Crystal record: La2Co4SbAs3 (Amm2)

La2Co4SbAs3 was modelled from LaCo2As2 (I4/mmm) by replacing 25% of the As by Sb in an ordered pattern.

Method
r2SCAN: meta-GGA DFT (our DFT code), gave the structure
PBEsol: plane-wave DFT (our DFT code), relaxed for itself
PBEsol+SOC: plane-wave DFT (VASP), at the r2SCAN geometry

Computing times, on virtual CPUs of a shared AMD EPYC server
Method | k-points | One run
r2SCAN (our DFT code) | 5×6×6 | 3.8 min on 1 CPU
PBEsol (our DFT code) | 5×6×6 | 2.1 min on 1 CPU
PBEsol+SOC (VASP) | 5×6×6 | not given
r2SCAN+rVV10 (our DFT code) | 5×6×6 | 2.1 min on 1 CPU
HSE06 (our DFT code) | 5×6×6 | 4.3 min on 12 CPUs
PBEsol+DMFT (w2dynamics) | 6×6×6 | not given
One run is the wall time to compute the 10-atom cell from scratch, at fixed geometry with those k-points, plus any analysis of its bands, orbitals and charges, which differs between methods. DMFT's k-points and times are for primitive cells, which can have fewer atoms, and one run covers its bands and all the iterations of its loop.

r2SCAN tends to overstate a metal's moments. Bulk La2Co4SbAs3 was computed with parallel spins. At its relaxed geometry under PBEsol, one antiparallel start ends within 15 meV per magnetic atom, so the true order is left open. That test may not hold for r2SCAN, which finds much larger moments.

Structure
The crystal is orthorhombic (Amm2). Its primitive cell in extended XYZ format, in Å:
10
Lattice="-4.1655 4.1655 0 -4.1579 -4.1579 0 2.079 2.079 5.2056" pbc="T T T"
Co -4.158 1.989 2.548
Co -4.166 -1.982 2.548
Co -6.147 0 2.548
Co -2.176 0.008 2.548
Sb 0 0 3.779
As -4.162 0.004 3.771
As -2.083 2.083 1.471
As -2.079 -2.079 1.514
La 0 0 0.059
La -4.162 0.004 0.035

Properties
Property | r2SCAN | PBEsol | PBEsol+SOC
Formation energy (eV/atom) | −0.696 | −0.716 | n/a
Spin moment per atom (μB) | 0.39 | 0.33 | 0.34
Volume per atom (Å³) | 18.03 | 17.36 | n/a
Bulk modulus (GPa) | n/a | 115 | n/a

It has no band gap in r2SCAN. The machine-learned potential SevenNet-0 disagrees on the bulk modulus, giving 75 GPa. Dynamical mean-field theory (PBEsol+DMFT in w2dynamics; U = 7.3 eV and J = 0.88 eV on Co d; a static U of 2 eV on As p and 2 eV on Sb p; no 4f states) describes the paramagnet at 600 K. Such results depend on U and J, and some true Mott insulators stay metals. The paramagnet is a metal whose quasiparticles are damped, so its mass enhancement is rough. It has a mass enhancement of 1.9 and no large unscreened d moment.

Stability
At 0 K, r2SCAN finds no imaginary vibration at the zone centre. Its r2SCAN energy of mixing from LaCo2As2 and LaCo2Sb2 in the I4/mmm structure is +13 meV/atom.